Orthorhombic Eu3Fe4Ge4 from first principles

The starting structure is that of Er3Fe4Ge4 (Immm), with Er replaced by Eu.

Method
VASP relaxed the atoms and the lattice in PBE+U, with PBE PAW potentials (Fe_pv, Ge_d, Eu), a 520 eV cutoff, Gaussian smearing of 0.1 eV, U = 6 eV on Eu f and 6×6×6 k-points along the computed cell's own vectors. The spins are collinear and spin–orbit coupling is left out, so no moment has an orbital part. An atom's moment is the part within a sphere round it, so the atoms' moments needn't add up to the cell's. In a test, such moments on V to Ni lay typically 0.2 to 0.4 μB from measured ordered moments. In a test, a search of spin orders like the one below ended with antiparallel spins for three in four known antiferromagnets, and with parallel ones for seven in eight ferromagnets.

Computing times, on virtual CPUs of a shared Intel Xeon server
Method | k-points | Work | Runs | Total CPU time
PBE+U (VASP) | 6×6×6 | 1 cell of 11 atoms, relaxed | 7 | 200 h
A total includes any relaxation, mostly from another method's geometry, and further runs for band edges, spin states, other properties or references, whose cells and meshes can differ.

The PBE+U formation energy is against the pure elements, each relaxed by the same method, and has no fitted corrections. In a test on known compounds, such values lay typically 0.05 eV per atom from measured enthalpies, and over 0.18 in one case of ten. It doesn't show whether the crystal is stable against other compounds.

Structure
The crystal is orthorhombic, Immm (No. 71), with a = 4.499 Å, b = 6.683 Å, c = 14.162 Å. These and the sites are of the conventional cell, and the computed one has 11 atoms.

Element | Site | Position | Spin moment in PBE+U (μB)
Fe | 8l | 0, 0.1742, 0.3267 | −2.50
Ge | 4j | 0, 1/2, 0.2192 | 0.05
Ge | 4h | 1/2, 0.1923, 0 | 0.00
Eu | 2d | 0, 1/2, 0 | 6.70
Eu | 4i | 0, 0, 0.1276 | 6.66

Results
Net spin moment of the 11-atom cell: PBE+U gives 11.11 μB
Formation energy: PBE+U gives −0.181 eV/atom
Volume: PBE+U gives 19.36 Å³ per atom

In PBE+U the state given has antiparallel spins that don't cancel, and no gap or one of under 0.1 eV. Its spins started with sizes of 3 μB on Fe and 7 μB on Eu. The crystal was first relaxed from a start with the spin of Eu opposed to those of the 3d metals, and one other pattern of signs was then tried at that geometry. The first state is the one given. The other had parallel spins, with a net moment of 31.32 μB for this cell, and lay 10 meV per atom of Eu or Fe above it. So small a difference leaves the true order open. The relaxation kept the symmetry of the atoms and their starting spins. Any distortions of under 0.02 Å were then averaged out.